Relaxed structures: NbNi4Al5

In NbNi4Al5, every Ni atom was replaced by Co or Rh. Each began in the structure of NbNi4Al5, and the atoms and the lattice relaxed within its symmetry.

NbNi4Al5 (P4/mmm), relaxed in PBEsol (our DFT code):
{"group": "P4/mmm", "cell": {"a": 2.855, "c": 15.487}, "sites": [["Al", "1d", 0.5, 0.5, 0.5], ["Al", "2h", 0.5, 0.5, 0.1297], ["Al", "2h", 0.5, 0.5, 0.3146], ["Nb", "1a", 0, 0, 0], ["Ni", "2g", 0, 0, 0.2213], ["Ni", "2g", 0, 0, 0.4076]]}

NbNi4Al5 (P4/mmm), relaxed in LDA (VASP):
{"group": "P4/mmm", "cell": {"a": 2.834, "c": 15.364}, "sites": [["Al", "1d", 0.5, 0.5, 0.5], ["Al", "2h", 0.5, 0.5, 0.1305], ["Al", "2h", 0.5, 0.5, 0.315], ["Nb", "1a", 0, 0, 0], ["Ni", "2g", 0, 0, 0.2219], ["Ni", "2g", 0, 0, 0.4079]]}

NbNi4Al5 (P4/mmm), relaxed in BEEF-vdW (VASP):
{"group": "P4/mmm", "cell": {"a": 2.89, "c": 15.657}, "sites": [["Al", "1d", 0.5, 0.5, 0.5], ["Al", "2h", 0.5, 0.5, 0.1288], ["Al", "2h", 0.5, 0.5, 0.3141], ["Nb", "1a", 0, 0, 0], ["Ni", "2g", 0, 0, 0.2205], ["Ni", "2g", 0, 0, 0.4073]]}

NbNi4Al5 (P4/mmm), relaxed in SCAN (VASP):
{"group": "P4/mmm", "cell": {"a": 2.857, "c": 15.397}, "sites": [["Al", "1d", 0.5, 0.5, 0.5], ["Al", "2h", 0.5, 0.5, 0.1317], ["Al", "2h", 0.5, 0.5, 0.3154], ["Nb", "1a", 0, 0, 0], ["Ni", "2g", 0, 0, 0.2222], ["Ni", "2g", 0, 0, 0.408]]}

NbNi4Al5 (P4/mmm), relaxed in HSE06 (our DFT code):
{"group": "P4/mmm", "cell": {"a": 2.862, "c": 15.478}, "sites": [["Al", "1d", 0.5, 0.5, 0.5], ["Al", "2h", 0.5, 0.5, 0.1298], ["Al", "2h", 0.5, 0.5, 0.3146], ["Nb", "1a", 0, 0, 0], ["Ni", "2g", 0, 0, 0.2211], ["Ni", "2g", 0, 0, 0.4075]]}

NbCo4Al5 (P4/mmm), relaxed in LDA (VASP):
{"group": "P4/mmm", "cell": {"a": 2.81, "c": 15.178}, "sites": [["Al", "1d", 0.5, 0.5, 0.5], ["Al", "2h", 0.5, 0.5, 0.1322], ["Al", "2h", 0.5, 0.5, 0.3154], ["Co", "2g", 0, 0, 0.2233], ["Co", "2g", 0, 0, 0.408], ["Nb", "1a", 0, 0, 0]]}

NbCo4Al5 (P4/mmm), relaxed in BEEF-vdW (VASP):
{"group": "P4/mmm", "cell": {"a": 2.861, "c": 15.455}, "sites": [["Al", "1d", 0.5, 0.5, 0.5], ["Al", "2h", 0.5, 0.5, 0.1308], ["Al", "2h", 0.5, 0.5, 0.3148], ["Co", "2g", 0, 0, 0.2224], ["Co", "2g", 0, 0, 0.4077], ["Nb", "1a", 0, 0, 0]]}

NbCo4Al5 (P4/mmm), relaxed in SCAN (VASP):
{"group": "P4/mmm", "cell": {"a": 2.823, "c": 15.27}, "sites": [["Al", "1d", 0.5, 0.5, 0.5], ["Al", "2h", 0.5, 0.5, 0.1327], ["Al", "2h", 0.5, 0.5, 0.3161], ["Co", "2g", 0, 0, 0.2243], ["Co", "2g", 0, 0, 0.4087], ["Nb", "1a", 0, 0, 0]]}

NbCo4Al5 (P4/mmm), relaxed in HSE06 (our DFT code):
{"group": "P4/mmm", "cell": {"a": 2.817, "c": 15.302}, "sites": [["Al", "1d", 0.5, 0.5, 0.5], ["Al", "2h", 0.5, 0.5, 0.1319], ["Al", "2h", 0.5, 0.5, 0.3159], ["Co", "2g", 0, 0, 0.2242], ["Co", "2g", 0, 0, 0.4084], ["Nb", "1a", 0, 0, 0]]}

NbRh4Al5 (P4/mmm), relaxed in LDA (VASP):
{"group": "P4/mmm", "cell": {"a": 2.935, "c": 15.734}, "sites": [["Al", "1d", 0.5, 0.5, 0.5], ["Al", "2h", 0.5, 0.5, 0.1218], ["Al", "2h", 0.5, 0.5, 0.3101], ["Nb", "1a", 0, 0, 0], ["Rh", "2g", 0, 0, 0.2158], ["Rh", "2g", 0, 0, 0.4055]]}

NbRh4Al5 (P4/mmm), relaxed in BEEF-vdW (VASP):
{"group": "P4/mmm", "cell": {"a": 2.987, "c": 15.982}, "sites": [["Al", "1d", 0.5, 0.5, 0.5], ["Al", "2h", 0.5, 0.5, 0.1209], ["Al", "2h", 0.5, 0.5, 0.3096], ["Nb", "1a", 0, 0, 0], ["Rh", "2g", 0, 0, 0.2152], ["Rh", "2g", 0, 0, 0.4053]]}

NbRh4Al5 (P4/mmm), relaxed in SCAN (VASP):
{"group": "P4/mmm", "cell": {"a": 2.944, "c": 15.764}, "sites": [["Al", "1d", 0.5, 0.5, 0.5], ["Al", "2h", 0.5, 0.5, 0.1234], ["Al", "2h", 0.5, 0.5, 0.3105], ["Nb", "1a", 0, 0, 0], ["Rh", "2g", 0, 0, 0.2161], ["Rh", "2g", 0, 0, 0.4055]]}

NbRh4Al5 (P4/mmm), relaxed in HSE06 (our DFT code):
{"group": "P4/mmm", "cell": {"a": 2.949, "c": 15.828}, "sites": [["Al", "1d", 0.5, 0.5, 0.5], ["Al", "2h", 0.5, 0.5, 0.1222], ["Al", "2h", 0.5, 0.5, 0.3102], ["Nb", "1a", 0, 0, 0], ["Rh", "2g", 0, 0, 0.2168], ["Rh", "2g", 0, 0, 0.4059]]}

NbRh4Al5 (P4/mmm), held on the lattice of NbNi4Al5, relaxed in r2SCAN (our DFT code):
{"group": "P4/mmm", "cell": {"a": 2.863, "c": 15.481}, "sites": [["Al", "1d", 0.5, 0.5, 0.5], ["Al", "2h", 0.5, 0.5, 0.1204], ["Al", "2h", 0.5, 0.5, 0.3094], ["Nb", "1a", 0, 0, 0], ["Rh", "2g", 0, 0, 0.2148], ["Rh", "2g", 0, 0, 0.4051]]}

NbRh4Al5 (P4/mmm), held on the lattice of NbNi4Al5, relaxed in PBEsol (our DFT code):
{"group": "P4/mmm", "cell": {"a": 2.855, "c": 15.487}, "sites": [["Al", "1d", 0.5, 0.5, 0.5], ["Al", "2h", 0.5, 0.5, 0.1198], ["Al", "2h", 0.5, 0.5, 0.3091], ["Nb", "1a", 0, 0, 0], ["Rh", "2g", 0, 0, 0.2143], ["Rh", "2g", 0, 0, 0.4049]]}

NbRh4Al5 (P4/mmm), held on the lattice of NbNi4Al5, relaxed in LDA (VASP):
{"group": "P4/mmm", "cell": {"a": 2.835, "c": 15.362}, "sites": [["Al", "1d", 0.5, 0.5, 0.5], ["Al", "2h", 0.5, 0.5, 0.1197], ["Al", "2h", 0.5, 0.5, 0.3091], ["Nb", "1a", 0, 0, 0], ["Rh", "2g", 0, 0, 0.2142], ["Rh", "2g", 0, 0, 0.4049]]}

NbRh4Al5 (P4/mmm), held on the lattice of NbNi4Al5, relaxed in BEEF-vdW (VASP):
{"group": "P4/mmm", "cell": {"a": 2.889, "c": 15.658}, "sites": [["Al", "1d", 0.5, 0.5, 0.5], ["Al", "2h", 0.5, 0.5, 0.1194], ["Al", "2h", 0.5, 0.5, 0.3089], ["Nb", "1a", 0, 0, 0], ["Rh", "2g", 0, 0, 0.2141], ["Rh", "2g", 0, 0, 0.4048]]}

NbRh4Al5 (P4/mmm), held on the lattice of NbNi4Al5, relaxed in SCAN (VASP):
{"group": "P4/mmm", "cell": {"a": 2.856, "c": 15.417}, "sites": [["Al", "1d", 0.5, 0.5, 0.5], ["Al", "2h", 0.5, 0.5, 0.1214], ["Al", "2h", 0.5, 0.5, 0.3096], ["Nb", "1a", 0, 0, 0], ["Rh", "2g", 0, 0, 0.2149], ["Rh", "2g", 0, 0, 0.4052]]}

NbRh4Al5 (P4/mmm), held on the lattice of NbNi4Al5, relaxed in HSE06 (our DFT code):
{"group": "P4/mmm", "cell": {"a": 2.862, "c": 15.477}, "sites": [["Al", "1d", 0.5, 0.5, 0.5], ["Al", "2h", 0.5, 0.5, 0.1205], ["Al", "2h", 0.5, 0.5, 0.3094], ["Nb", "1a", 0, 0, 0], ["Rh", "2g", 0, 0, 0.2154], ["Rh", "2g", 0, 0, 0.4053]]}
